Relaxed structures from a DFT study of interstitial Na in GeO2 (P3121)

They can include metastable forms and reference structures, such as a clean host or a free molecule. Learned potentials proposed many of the starting structures, and made any amorphous part.

A periodic cell (Ge24NaO48, charge +1), relaxed in r2SCAN:
73
Lattice="-4.9875 -8.6387 0 -9.9751 0 0 0 0 -11.3487" pbc="T T T"
Ge -11.086 -1.992 -11.346
O -4.16 -4.699 -10.853
O -1.652 -0.391 -10.856
O -9.15 -4.623 -10.841
O -6.97 -0.549 -10.847
Na -10.581 -7.588 -10.405
O -13.864 -7.346 -9.967
O -8.506 -7.195 -9.96
O -11.307 -3.066 -9.954
O -6.315 -3.083 -9.951
Ge -5.201 -4.353 -9.46
Ge -7.597 -8.627 -9.441
Ge -10.204 -4.335 -9.442
Ge -7.964 -0.108 -9.428
O -11.146 -5.775 -9.024
O -6.23 -5.688 -8.976
O -3.785 -1.224 -8.989
O -8.988 -1.392 -8.86
O -11.703 -8.282 -8.235
O -4.209 -3.908 -8.073
O -6.645 -8.296 -8.003
O -9.254 -4.02 -7.994
Ge -3.62 -2.321 -7.597
Ge -11.14 -6.753 -7.525
Ge -6.089 -6.694 -7.531
Ge -8.668 -2.448 -7.465
O -6.957 -2.58 -7.099
O -1.947 -2.551 -7.097
O -9.477 -7.04 -7.024
O -4.416 -6.91 -7.033
O -11.935 -5.969 -6.176
O -6.98 -5.981 -6.188
O -4.454 -1.647 -6.194
O -9.45 -1.729 -6.064
Ge -8.642 -6.25 -5.675
Ge -6.126 -1.877 -5.706
Ge -1.181 -1.88 -5.655
Ge -3.626 -6.189 -5.629
O -9.284 -4.67 -5.231
O -4.227 -4.599 -5.191
O -6.784 -0.306 -5.248
O -1.792 -0.304 -5.168
O -11.36 -2.961 -4.269
O -6.321 -2.917 -4.29
O -13.757 -7.251 -4.227
O -8.809 -7.235 -4.211
Ge -12.709 -8.598 -3.785
Ge -7.778 -8.59 -3.753
Ge -10.283 -4.276 -3.83
Ge -5.263 -4.235 -3.803
O -6.245 -5.639 -3.395
O -11.305 -5.609 -3.284
O -8.782 -1.267 -3.272
O -3.825 -1.287 -3.266
O -11.607 -8.27 -2.436
O -6.756 -8.221 -2.357
O -9.265 -3.949 -2.426
O -4.3 -3.907 -2.361
Ge -6.013 -6.675 -1.994
Ge -11.025 -6.688 -1.934
Ge -8.615 -2.393 -1.928
Ge -3.66 -2.344 -1.861
O -4.359 -6.955 -1.465
O -6.95 -2.714 -1.455
O -1.992 -2.629 -1.384
O -9.42 -6.965 -1.221
O -6.768 -5.868 -0.6
O -9.415 -1.767 -0.484
O -4.529 -1.651 -0.471
O -11.869 -6.19 -0.435
Ge -13.587 -6.287 -0.017
Ge -8.392 -6.114 -0.032
Ge -6.187 -2.054 -0.018

A periodic cell (Ge24NaO48, charge +1), relaxed in r2SCAN:
73
Lattice="-4.9875 -8.6387 0 -9.9751 0 0 0 0 -11.3487" pbc="T T T"
Ge -6.159 -1.923 -11.332
O -9.188 -4.73 -10.851
O -1.845 -0.63 -10.853
O -6.798 -0.345 -10.87
O -4.178 -4.509 -10.818
O -8.754 -7.362 -9.977
O -13.647 -7.202 -10.01
O -11.391 -3.224 -9.905
O -6.348 -2.977 -9.926
Ge -12.629 -8.534 -9.382
Ge -10.192 -4.428 -9.432
Ge -5.263 -4.27 -9.426
Ge -2.792 -0.081 -9.444
O -6.214 -5.698 -9.037
O -8.803 -1.171 -8.981
O -11.183 -5.782 -8.926
O -3.861 -1.363 -8.916
O -6.658 -8.308 -8.138
O -9.194 -3.899 -8.083
O -11.634 -8.305 -7.965
O -4.296 -3.959 -7.988
Ge -6.048 -6.737 -7.612
Ge -8.617 -2.304 -7.621
Ge -3.644 -2.399 -7.496
Ge -11.01 -6.734 -7.45
O -4.373 -6.974 -7.104
O -1.954 -2.602 -7.066
O -6.937 -2.523 -7.137
O -9.33 -6.977 -7.022
O -6.835 -6.018 -6.202
O -9.417 -1.668 -6.181
O -11.897 -6.001 -6.117
O -4.458 -1.662 -6.115
Ge -13.586 -6.256 -5.675
Ge -1.108 -1.916 -5.674
Ge -6.16 -1.84 -5.709
Ge -8.488 -6.252 -5.643
O -9.188 -4.689 -5.237
O -4.229 -4.663 -5.232
O -1.721 -0.348 -5.165
O -6.783 -0.291 -5.149
O -11.256 -2.994 -4.283
O -6.365 -2.933 -4.331
O -13.828 -7.276 -4.246
O -8.693 -7.266 -4.215
Ge -10.234 -4.357 -3.856
Ge -5.311 -4.264 -3.902
Ge -12.786 -8.609 -3.739
Ge -7.664 -8.611 -3.729
O -11.259 -5.701 -3.363
O -6.358 -5.593 -3.391
O -3.768 -1.271 -3.268
O -8.854 -1.284 -3.211
O -6.592 -8.207 -2.366
O -9.226 -4.031 -2.436
O -4.404 -3.937 -2.425
O -11.802 -8.234 -2.314
Ge -6.068 -6.563 -1.968
Ge -11.045 -6.694 -1.925
Ge -8.652 -2.464 -1.907
Ge -3.73 -2.4 -1.919
O -9.383 -6.985 -1.424
O -2.088 -2.837 -1.443
O -6.988 -2.626 -1.374
O -4.407 -6.776 -1.34
O -6.881 -6.048 -0.486
O -11.797 -5.876 -0.532
O -9.602 -1.922 -0.498
O -4.495 -1.682 -0.5
Na -14.855 -8.47 -0.009
Ge -8.565 -6.292 -0.02
Ge -3.478 -6.018 -0.001
Ge -1.305 -2.254 0

A periodic cell (Ge24NaO48, charge +1), relaxed in r2SCAN:
73
Lattice="-4.9875 -8.6387 0 -9.9751 0 0 0 0 -11.3487" pbc="T T T"
Ge -13.65 -6.496 -11.293
Ge -1.073 -1.677 -11.29
O -9.481 -4.72 -10.927
O -4.047 -4.816 -10.846
O -6.792 -0.447 -10.844
O -1.673 -0.138 -10.743
O -11.307 -2.963 -10.069
O -6.171 -3.057 -9.975
O -13.85 -7.465 -9.853
O -8.843 -7.233 -9.904
Ge -5.106 -4.364 -9.482
Ge -7.764 -8.513 -9.369
Ge -10.272 -4.252 -9.399
Ge -7.719 -0.088 -9.392
O -6.156 -5.688 -8.992
O -3.73 -1.308 -9.011
O -11.363 -5.545 -8.902
O -8.738 -1.422 -8.882
O -11.645 -8.267 -8.066
O -4.125 -3.947 -8.078
O -9.181 -3.999 -8.048
O -6.796 -8.197 -7.937
Ge -11.088 -6.674 -7.561
Ge -3.529 -2.362 -7.606
Ge -6.049 -6.657 -7.519
Ge -8.529 -2.46 -7.471
O -9.39 -6.855 -7.128
O -1.844 -2.568 -7.124
O -4.389 -6.937 -7.018
O -6.85 -2.735 -7.037
O -6.897 -5.9 -6.164
O -4.354 -1.674 -6.203
O -11.855 -6.07 -6.087
O -9.359 -1.78 -6.074
Ge -8.576 -6.179 -5.718
Ge -6.008 -1.966 -5.682
Ge -13.536 -6.277 -5.605
Ge -11.06 -1.961 -5.644
O -6.77 -0.43 -5.279
O -1.634 -0.359 -5.155
O -9.232 -4.653 -5.124
O -4.148 -4.695 -5.111
O -8.768 -7.26 -4.337
O -11.367 -3.062 -4.288
O -13.743 -7.363 -4.227
O -6.15 -2.932 -4.212
Ge -7.765 -0.129 -3.859
Ge -7.718 -8.576 -3.846
Ge -10.305 -4.367 -3.757
Ge -5.139 -4.283 -3.713
O -3.82 -1.248 -3.398
O -8.823 -1.427 -3.32
O -6.236 -5.575 -3.246
O -11.352 -5.66 -3.135
O -11.662 -8.491 -2.481
O -6.828 -8.208 -2.368
O -9.446 -3.929 -2.262
O -4.098 -3.856 -2.331
Ge -11.077 -6.945 -1.932
Ge -6.182 -6.659 -1.861
Ge -8.643 -2.406 -1.865
Ge -3.631 -2.192 -1.939
O -9.4 -7.009 -1.419
O -4.533 -7.029 -1.371
O -6.986 -2.739 -1.372
O -1.951 -2.287 -1.373
Na -11.748 -4.324 -0.694
O -11.957 -6.433 -0.471
O -7.005 -5.921 -0.479
O -9.376 -1.599 -0.461
O -4.498 -1.584 -0.541
Ge -8.671 -6.236 0
Ge -6.13 -1.984 -0.02

A periodic cell (Ge54NaO108, charge +1), relaxed in r2SCAN:
163
Lattice="7.4813 -4.3193 -11.3487 0 8.6387 -11.3487 7.4813 4.3193 11.3487" pbc="T T T"
O 8.03 2.548 -17.433
Ge 6.339 2.352 -16.976
O 5.737 3.933 -16.499
O 6.159 1.283 -15.585
O 3.703 5.65 -15.596
O 8.657 5.624 -15.614
Ge 7.225 -0.037 -15.122
Ge 4.723 4.307 -15.1
Ge 9.7 4.283 -15.148
O 11.173 7.264 -14.664
O 8.678 2.944 -14.644
O 6.173 7.326 -14.601
O 10.724 4.634 -13.754
O 8.243 0.321 -13.721
O 5.718 4.688 -13.689
Ge 11.377 6.194 -13.272
Ge 8.875 1.892 -13.238
Ge 6.335 6.26 -13.202
O 3.02 5.897 -12.775
O 5.565 1.667 -12.748
O 8.008 6.01 -12.728
O 10.568 6.877 -11.86
O 8.064 2.592 -11.835
O 5.452 6.957 -11.822
Ge 3.795 6.564 -11.353
Ge 8.903 6.655 -11.355
Ge 6.39 2.357 -11.349
O 8.268 -0.41 -10.856
O 5.751 3.923 -10.852
O 10.731 3.91 -10.855
O 13.233 8.21 -10.857
O 8.329 8.25 -10.871
O 3.023 8.078 -10.843
O 8.6 -3.042 -9.947
O 6.21 1.3 -9.944
O 11.183 1.274 -9.945
O 3.657 5.56 -9.922
O 8.685 5.613 -9.948
O 13.643 5.573 -9.938
Ge 7.246 -0.032 -9.456
Ge 12.223 8.595 -9.459
Ge 4.745 4.259 -9.442
Ge 9.725 4.28 -9.45
Ge 2.035 8.516 -9.421
Ge 7.384 8.637 -9.445
O 6.196 -1.358 -8.972
O 8.688 2.945 -8.965
O 11.176 7.269 -8.973
O 6.212 7.398 -8.979
O 3.718 2.929 -8.938
O 1.025 7.226 -8.86
O 3.277 8.987 -8.229
O 8.27 0.318 -8.059
O 5.753 4.709 -8.07
O 10.735 4.65 -8.051
O 13.228 8.97 -8.055
O 8.341 8.971 -8.016
Ge 6.373 -2.418 -7.572
Ge 8.884 1.893 -7.561
Ge 11.366 6.219 -7.565
Ge 6.372 6.284 -7.6
Ge 3.904 1.883 -7.527
Ge 1.326 6.139 -7.484
O 8.052 -2.667 -7.086
O 10.561 1.658 -7.075
O 3.031 5.988 -7.085
O 8.041 6.031 -7.109
O 13.036 5.988 -7.055
O 5.516 10.247 -7.059
O 5.582 1.669 -7.047
O 10.499 -1.709 -6.188
O 8.069 2.592 -6.158
O 10.547 6.929 -6.17
O 5.53 6.96 -6.202
O 5.597 -1.717 -6.147
O 3.082 2.595 -6.135
O 13.06 2.591 -6.142
Ge 8.827 -1.959 -5.666
Ge 6.399 2.378 -5.653
Ge 11.379 2.362 -5.676
Ge 3.868 6.695 -5.696
Ge 8.869 6.703 -5.699
Ge 3.923 -1.94 -5.649
Ge 1.407 2.357 -5.649
O 3.269 -0.378 -5.177
O 8.218 -0.384 -5.175
O 0.766 3.926 -5.173
O 10.77 3.947 -5.215
O 5.762 3.953 -5.187
O 3.207 8.262 -5.231
O 8.22 8.26 -5.202
O 11.175 1.298 -4.276
O 8.685 5.638 -4.3
O 3.706 5.651 -4.279
O 6.174 9.94 -4.275
O 1.234 1.311 -4.236
O 6.201 1.35 -4.222
Ge 2.272 -0.028 -3.763
Ge 7.231 -0.003 -3.758
Ge 12.215 -0.04 -3.798
Ge 4.762 4.335 -3.787
Ge 9.754 4.326 -3.824
Ge 7.201 8.593 -3.8
O 8.741 2.957 -3.37
O 13.671 2.939 -3.305
O 3.711 3.012 -3.267
O 6.171 7.254 -3.305
O 11.168 7.288 -3.28
O 8.695 11.614 -3.272
O 3.338 0.346 -2.394
O 13.235 0.305 -2.399
O 8.258 0.37 -2.367
O 5.763 4.652 -2.366
O 10.738 4.662 -2.396
O 8.199 8.952 -2.391
Ge 8.984 1.92 -1.97
Ge 3.927 1.93 -1.911
Ge 13.864 1.874 -1.916
Ge 6.388 6.229 -1.88
Ge 11.372 6.224 -1.885
Ge 8.828 10.515 -1.9
O 0.584 1.639 -1.436
O 10.631 1.658 -1.427
O 3.065 5.955 -1.392
O 8.06 5.984 -1.396
O 5.562 10.266 -1.417
O 5.541 1.662 -1.22
O 8.195 2.73 -0.594
O 13.094 2.573 -0.487
O 5.557 6.913 -0.482
O 10.557 6.911 -0.476
O 8.031 11.192 -0.476
O 3.068 2.445 -0.432
Ge 1.347 2.327 -0.012
Ge 11.416 2.357 0
Ge 6.575 2.501 -0.029
Ge 3.884 6.666 0.002
Ge 8.885 6.666 0.01
Ge 6.353 10.948 0.007
O 10.794 3.929 0.486
O 5.825 3.994 0.503
O 8.24 8.227 0.506
Na 4.385 1.048 0.949
O 11.195 1.297 1.393
O 6.461 1.423 1.389
O 8.71 5.598 1.407
Ge 4.791 4.318 1.91
Ge 9.783 4.289 1.889
Ge 7.211 8.568 1.898
O 3.833 2.882 2.324
O 8.742 2.95 2.368
O 6.187 7.221 2.385
O 5.756 4.637 3.343
O 10.765 4.637 3.315
O 8.208 8.901 3.325
Ge 3.849 1.884 3.806
Ge 8.924 1.93 3.8
Ge 6.403 6.209 3.817
O 10.592 1.694 4.293
O 8.075 5.965 4.3
O 8.038 2.604 5.167
Ge 6.37 2.343 5.661
O 5.729 3.909 6.138

A periodic cell (Ge24NaO48, charge +1), relaxed in r2SCAN:
73
Lattice="-4.9875 -8.6387 0 -9.9751 0 0 0 0 -11.3487" pbc="T T T"
Ge -3.51 -6.013 -11.311
Ge -11.23 -2.26 -11.293
Ge -6.185 -1.927 -11.321
O -6.904 -0.382 -10.865
O -9.232 -4.76 -10.843
O -4.157 -4.49 -10.763
O -1.737 -0.607 -10.831
O -8.705 -7.375 -9.958
O -13.741 -7.243 -10.026
O -6.364 -2.975 -9.911
O -11.362 -3.208 -9.838
Ge -12.723 -8.558 -9.37
Ge -10.183 -4.442 -9.393
Ge -5.265 -4.246 -9.387
Ge -2.719 -0.082 -9.44
O -6.212 -5.681 -9.015
O -11.188 -5.784 -8.886
O -3.784 -1.377 -8.927
O -8.875 -1.192 -8.909
O -6.644 -8.305 -8.092
O -9.132 -3.951 -8.073
O -11.687 -8.319 -7.979
O -4.311 -3.928 -7.941
Ge -6.038 -6.725 -7.599
Ge -8.607 -2.347 -7.577
Ge -3.61 -2.38 -7.481
Ge -11.028 -6.774 -7.435
O -4.362 -6.941 -7.09
O -6.908 -2.506 -7.141
O -9.357 -7.067 -6.99
O -1.929 -2.615 -7.027
O -6.857 -6.021 -6.2
O -11.885 -6.036 -6.085
O -9.381 -1.757 -6.104
O -4.431 -1.629 -6.108
Ge -6.131 -1.834 -5.704
Ge -13.579 -6.258 -5.642
Ge -8.502 -6.298 -5.645
Ge -11.061 -1.955 -5.622
O -9.232 -4.746 -5.248
O -4.193 -4.659 -5.181
O -1.67 -0.375 -5.116
O -6.773 -0.298 -5.132
O -6.347 -2.928 -4.333
O -13.84 -7.309 -4.239
O -8.653 -7.278 -4.187
O -11.261 -3.04 -4.242
Ge -5.289 -4.245 -3.868
Ge -10.242 -4.415 -3.844
Ge -12.794 -8.636 -3.728
Ge -7.626 -8.62 -3.695
O -6.35 -5.574 -3.391
O -11.281 -5.734 -3.317
O -8.863 -1.308 -3.182
O -3.726 -1.276 -3.221
O -9.186 -4.093 -2.456
O -4.414 -3.905 -2.376
O -11.842 -8.262 -2.281
O -6.564 -8.189 -2.332
Ge -6.081 -6.524 -1.951
Ge -11.077 -6.726 -1.876
Ge -8.628 -2.527 -1.918
Ge -3.722 -2.381 -1.855
O -9.413 -7.026 -1.389
O -4.405 -6.683 -1.361
O -2.093 -2.84 -1.36
O -6.963 -2.649 -1.385
O -6.913 -5.996 -0.491
O -11.815 -5.918 -0.471
O -9.554 -2.023 -0.483
O -4.518 -1.641 -0.464
Na -14.726 -8.541 -0.263
Ge -8.578 -6.308 -0.007

A periodic cell (Ge24NaO48, charge +1), relaxed in HSE06:
73
Lattice="-4.9875 -8.6387 0 -9.9751 0 0 0 0 -11.3487" pbc="T T T"
Ge -11.098 -2.007 -11.343
O -4.166 -4.752 -10.827
O -9.146 -4.672 -10.812
O -6.962 -0.588 -10.81
O -1.655 -0.441 -10.818
Na -10.582 -7.586 -10.404
O -13.824 -7.374 -9.995
O -8.477 -7.221 -9.997
O -11.257 -3.087 -9.981
O -6.271 -3.106 -9.989
Ge -5.181 -4.35 -9.464
Ge -7.583 -8.62 -9.441
Ge -10.178 -4.331 -9.439
Ge -7.937 -0.101 -9.426
O -11.109 -5.742 -9.003
O -3.747 -1.196 -8.959
O -6.188 -5.659 -8.945
O -8.943 -1.349 -8.832
O -11.716 -8.23 -8.251
O -4.211 -3.853 -8.112
O -6.647 -8.246 -8.034
O -9.254 -3.96 -8.018
Ge -3.633 -2.299 -7.6
Ge -11.141 -6.73 -7.544
Ge -6.102 -6.675 -7.534
Ge -8.677 -2.42 -7.468
O -6.998 -2.559 -7.068
O -1.995 -2.524 -7.066
O -9.519 -7.017 -6.997
O -4.466 -6.89 -7
O -11.976 -6.006 -6.219
O -7.023 -6.012 -6.22
O -4.498 -1.669 -6.228
O -9.49 -1.758 -6.089
Ge -8.651 -6.274 -5.675
Ge -6.134 -1.903 -5.704
Ge -3.63 -6.216 -5.633
Ge -1.19 -1.912 -5.65
O -9.29 -4.727 -5.202
O -4.212 -4.654 -5.165
O -6.777 -0.364 -5.214
O -1.787 -0.366 -5.138
O -13.704 -7.275 -4.256
O -11.319 -2.999 -4.295
O -6.27 -2.954 -4.321
O -8.763 -7.27 -4.245
Ge -12.684 -8.602 -3.784
Ge -7.752 -8.597 -3.755
Ge -10.258 -4.284 -3.826
Ge -5.23 -4.244 -3.809
O -6.2 -5.619 -3.371
O -11.253 -5.591 -3.241
O -3.784 -1.259 -3.232
O -8.736 -1.244 -3.24
O -11.608 -8.222 -2.461
O -9.257 -3.896 -2.458
O -6.754 -8.176 -2.389
O -4.299 -3.853 -2.392
Ge -6.034 -6.653 -1.991
Ge -11.044 -6.675 -1.914
Ge -8.624 -2.372 -1.925
Ge -3.673 -2.322 -1.859
O -4.412 -6.924 -1.44
O -6.992 -2.686 -1.423
O -2.039 -2.6 -1.345
O -9.459 -6.927 -1.206
O -6.828 -5.886 -0.627
O -11.916 -6.206 -0.456
O -9.461 -1.789 -0.515
O -4.571 -1.67 -0.501
Ge -13.604 -6.309 -0.019
Ge -8.412 -6.134 -0.032
Ge -6.199 -2.062 -0.018

A periodic cell (Ge24NaO48, net moment 1 μB), relaxed in HSE06:
73
Lattice="-4.9875 -8.6387 0 -9.9751 0 0 0 0 -11.3487" pbc="T T T"
Ge -8.338 -6.214 -11.33
Ge -11.111 -2.015 -11.327
O -4.111 -4.764 -10.832
O -9.063 -4.709 -10.813
O -6.993 -0.64 -10.808
O -1.643 -0.458 -10.749
Na -10.494 -7.721 -10.513
O -13.792 -7.361 -10.007
O -6.274 -3.158 -10.009
O -11.241 -3.145 -10.004
O -8.42 -7.19 -9.846
Ge -10.142 -4.385 -9.484
Ge -5.156 -4.384 -9.494
Ge -7.553 -8.619 -9.363
Ge -7.939 -0.101 -9.431
O -11.058 -5.807 -9.04
O -6.159 -5.678 -8.931
O -8.956 -1.357 -8.859
O -3.749 -1.186 -8.934
O -11.726 -8.268 -8.229
O -4.213 -3.855 -8.129
O -6.599 -8.256 -7.967
O -9.279 -3.966 -8.029
Ge -11.127 -6.759 -7.564
Ge -3.658 -2.307 -7.592
Ge -6.093 -6.657 -7.495
Ge -8.71 -2.42 -7.487
O -7.035 -2.561 -7.064
O -2.014 -2.488 -7.069
O -9.523 -7.046 -6.961
O -4.46 -6.865 -6.971
O -11.976 -5.982 -6.276
O -7.053 -5.957 -6.225
O -4.535 -1.685 -6.228
O -9.515 -1.709 -6.129
Ge -8.678 -6.231 -5.662
Ge -6.175 -1.897 -5.7
Ge -1.21 -1.832 -5.668
Ge -3.593 -6.212 -5.606
O -9.366 -4.698 -5.221
O -4.212 -4.652 -5.162
O -6.787 -0.357 -5.197
O -1.822 -0.292 -5.156
O -13.736 -7.311 -4.279
O -6.289 -2.97 -4.332
O -11.347 -2.884 -4.304
O -8.744 -7.202 -4.21
Ge -10.421 -4.292 -3.872
Ge -5.231 -4.24 -3.81
Ge -12.661 -8.576 -3.734
Ge -7.737 -8.537 -3.729
O -11.558 -5.518 -3.418
O -6.189 -5.608 -3.331
O -8.726 -1.241 -3.248
O -3.789 -1.191 -3.217
O -9.384 -3.904 -2.507
O -11.586 -8.171 -2.448
O -6.679 -8.168 -2.396
O -4.318 -3.804 -2.399
Ge -10.873 -6.574 -2.014
Ge -5.976 -6.644 -1.952
Ge -8.691 -2.411 -1.969
Ge -3.705 -2.275 -1.859
O -4.343 -6.91 -1.449
O -7.062 -2.749 -1.435
O -2.08 -2.553 -1.329
O -9.316 -7.163 -1.05
O -6.739 -5.914 -0.554
O -11.811 -6.222 -0.461
O -9.488 -1.807 -0.537
O -4.635 -1.685 -0.501
Ge -13.483 -6.306 -0.043
Ge -6.26 -2.115 -0.041

A periodic cell (Ge24NaO48, charge +1), relaxed in DD-RSH-CAM:
73
Lattice="-4.9875 -8.6387 0 -9.9751 0 0 0 0 -11.3487" pbc="T T T"
Ge -11.106 -2.014 -11.342
O -4.176 -4.806 -10.795
O -9.133 -4.722 -10.78
O -6.922 -0.61 -10.758
O -1.654 -0.484 -10.777
Na -10.586 -7.579 -10.404
O -13.787 -7.409 -10.028
O -8.479 -7.268 -10.049
O -11.205 -3.105 -10.012
O -6.234 -3.128 -10.03
Ge -5.171 -4.347 -9.466
Ge -7.58 -8.62 -9.445
Ge -10.156 -4.329 -9.445
Ge -7.91 -0.097 -9.422
O -11.061 -5.726 -8.983
O -6.157 -5.629 -8.909
O -3.72 -1.172 -8.929
O -8.898 -1.313 -8.797
O -11.722 -8.175 -8.276
O -4.211 -3.799 -8.158
O -6.656 -8.191 -8.075
O -9.257 -3.907 -8.05
Ge -11.141 -6.714 -7.556
Ge -3.644 -2.28 -7.603
Ge -6.116 -6.657 -7.532
Ge -8.687 -2.401 -7.467
O -9.556 -6.994 -6.978
O -4.519 -6.875 -6.961
O -7.041 -2.544 -7.032
O -2.041 -2.505 -7.04
O -12.018 -6.035 -6.265
O -7.072 -6.036 -6.254
O -4.546 -1.688 -6.268
O -9.535 -1.79 -6.115
Ge -8.664 -6.293 -5.677
Ge -6.142 -1.925 -5.701
Ge -3.629 -6.237 -5.639
Ge -1.204 -1.944 -5.649
O -9.305 -4.782 -5.175
O -6.77 -0.418 -5.172
O -4.19 -4.702 -5.13
O -1.784 -0.429 -5.104
O -6.216 -2.988 -4.355
O -13.649 -7.29 -4.284
O -8.721 -7.304 -4.287
O -11.289 -3.042 -4.329
Ge -12.661 -8.6 -3.782
Ge -7.73 -8.6 -3.758
Ge -10.239 -4.294 -3.819
Ge -5.195 -4.249 -3.81
O -6.15 -5.596 -3.345
O -11.207 -5.568 -3.194
O -8.692 -1.213 -3.205
O -3.745 -1.227 -3.192
O -11.609 -8.179 -2.481
O -9.243 -3.842 -2.498
O -6.746 -8.132 -2.426
O -4.291 -3.804 -2.418
Ge -6.046 -6.635 -1.991
Ge -11.059 -6.666 -1.902
Ge -8.632 -2.351 -1.927
Ge -3.683 -2.303 -1.856
O -4.456 -6.895 -1.409
O -7.034 -2.651 -1.383
O -2.085 -2.572 -1.301
O -9.503 -6.894 -1.181
O -6.882 -5.907 -0.662
O -9.502 -1.8 -0.55
O -11.954 -6.24 -0.476
O -4.606 -1.682 -0.531
Ge -13.616 -6.327 -0.014
Ge -8.429 -6.155 -0.036
Ge -6.2 -2.064 -0.013

A periodic cell (Ge24NaO48, net moment 1 μB), relaxed in DD-RSH-CAM:
73
Lattice="-4.9875 -8.6387 0 -9.9751 0 0 0 0 -11.3487" pbc="T T T"
Ge -8.365 -6.247 -11.324
Ge -11.112 -2.023 -11.328
O -9.054 -4.762 -10.777
O -4.119 -4.823 -10.808
O -6.95 -0.673 -10.756
O -1.635 -0.507 -10.703
Na -10.506 -7.72 -10.498
O -13.749 -7.396 -10.051
O -6.232 -3.192 -10.058
O -11.187 -3.164 -10.041
O -8.406 -7.228 -9.872
Ge -10.121 -4.383 -9.484
Ge -5.144 -4.393 -9.499
Ge -7.548 -8.627 -9.364
Ge -7.912 -0.099 -9.434
O -11.021 -5.779 -9.011
O -6.128 -5.658 -8.901
O -3.725 -1.167 -8.904
O -8.915 -1.317 -8.823
O -11.732 -8.213 -8.259
O -4.214 -3.811 -8.178
O -9.281 -3.909 -8.062
O -6.61 -8.218 -7.995
Ge -11.133 -6.741 -7.573
Ge -3.673 -2.297 -7.598
Ge -6.115 -6.648 -7.496
Ge -8.72 -2.396 -7.486
O -7.08 -2.537 -7.027
O -2.063 -2.474 -7.046
O -9.568 -7.022 -6.941
O -4.521 -6.847 -6.926
O -12.025 -6.013 -6.317
O -7.107 -5.984 -6.264
O -4.582 -1.711 -6.269
O -9.562 -1.733 -6.157
Ge -8.696 -6.247 -5.663
Ge -6.181 -1.918 -5.693
Ge -1.225 -1.865 -5.672
Ge -3.6 -6.227 -5.613
O -9.394 -4.755 -5.192
O -6.768 -0.407 -5.152
O -4.198 -4.694 -5.129
O -1.82 -0.353 -5.129
O -6.24 -3.003 -4.365
O -13.675 -7.318 -4.303
O -8.701 -7.236 -4.256
O -11.325 -2.924 -4.341
Ge -10.413 -4.3 -3.859
Ge -5.198 -4.243 -3.806
Ge -12.62 -8.552 -3.73
Ge -7.717 -8.542 -3.738
O -11.553 -5.486 -3.385
O -6.141 -5.581 -3.299
O -8.661 -1.191 -3.205
O -3.743 -1.167 -3.184
O -9.369 -3.826 -2.557
O -11.564 -8.103 -2.472
O -6.681 -8.122 -2.432
O -4.305 -3.754 -2.428
Ge -10.866 -6.539 -2
Ge -8.686 -2.375 -1.973
Ge -5.994 -6.629 -1.95
Ge -3.706 -2.256 -1.86
O -4.39 -6.884 -1.422
O -7.098 -2.716 -1.399
O -2.119 -2.526 -1.284
O -9.368 -7.182 -0.994
O -6.803 -5.948 -0.584
O -9.524 -1.809 -0.575
O -11.843 -6.248 -0.487
O -4.663 -1.702 -0.536
Ge -13.49 -6.325 -0.052
Ge -6.253 -2.122 -0.039
